Rb7CrAs4 (Pmn21)

The starting structure is that of Rb7NbAs4 (Pmn21), with Nb replaced by Cr.

Method
VASP relaxed the atoms and the lattice in PBE, with PBE PAW potentials (Cr_pv, As, Rb_sv), a 520 eV cutoff, Gaussian smearing of 0.1 eV and 3×3×3 k-points along the computed cell's own vectors. The spins are collinear and spin–orbit coupling is left out, so no moment has an orbital part. An atom's moment is the part within a sphere round it, so the atoms' moments needn't add up to the cell's. In a test, such moments on V to Ni lay typically 0.2 to 0.4 μB from measured ordered moments. In a test, a search of spin orders like the one below ended with antiparallel spins for three in four known antiferromagnets, and with parallel ones for seven in eight ferromagnets.

Computing times, on virtual CPUs of a shared Intel Xeon server
Method | k-points | Work | Runs | Total CPU time
PBE (VASP) | 3×3×3 | 1 cell of 24 atoms, relaxed | 5 | 3.3 h
A total includes any relaxation, mostly from another method's geometry, and further runs for band edges, spin states, other properties or references, whose cells and meshes can differ.

The PBE formation energy is against the pure elements, each relaxed by the same method, and has no fitted corrections. In a test on known compounds, such values lay typically 0.05 eV per atom from measured enthalpies, and over 0.18 in one case of ten. It doesn't show whether the crystal is stable against other compounds.

Structure
The crystal is orthorhombic (Pmn21). Its 24-atom cell in POSCAR format:
Rb7CrAs4
1.0
10.7595 0 0
0 9.5884 0
0 0 8.7243
Cr As Rb
2 8 14
Direct
0 0.6681 0.9974
0.5 0.3319 0.4974
0 0.6785 0.7239
0.5 0.3215 0.2239
0 0.4291 0.0725
0.5 0.5709 0.5725
0.8139 0.789 0.0857
0.6861 0.211 0.5857
0.3139 0.211 0.5857
0.1861 0.789 0.0857
0 0.0202 0.8822
0.2855 0.8339 0.7091
0 0.8716 0.3901
0.5 0.9798 0.3822
0.715 0.473 0.8708
0.5 0.1284 0.8901
0 0.3335 0.6637
0.5 0.6665 0.1637
0.7855 0.1661 0.2091
0.785 0.527 0.3708
0.215 0.527 0.3708
0.285 0.473 0.8708
0.7145 0.8339 0.7091
0.2145 0.1661 0.2091

Spin moments in μB, in the same order of atoms:
PBE: 1.49 1.49 −0.08 −0.08 −0.09 −0.09 −0.08 −0.08 −0.08 −0.08 0.00 0.00 0.00 0.00 0.00 0.00 0.00 0.00 0.00 0.00 0.00 0.00 0.00 0.00

Results
Net spin moment of the 24-atom cell: PBE gives 2.00 μB
Formation energy: PBE gives −0.265 eV/atom
Volume: PBE gives 37.50 Å³ per atom

In PBE the state given has parallel spins, and no gap or one of under 0.1 eV. Its spins started with sizes of 3 μB on Cr. The crystal was first relaxed from a start with parallel spins, and one other pattern of signs was then tried at that geometry. The first state is the one given. The other had antiparallel spins that cancel, and lay 46 meV per atom of Cr above it. An order that wasn't tried may lie lower. The relaxation kept the symmetry of the atoms and their starting spins. Any distortions of under 0.02 Å were then averaged out.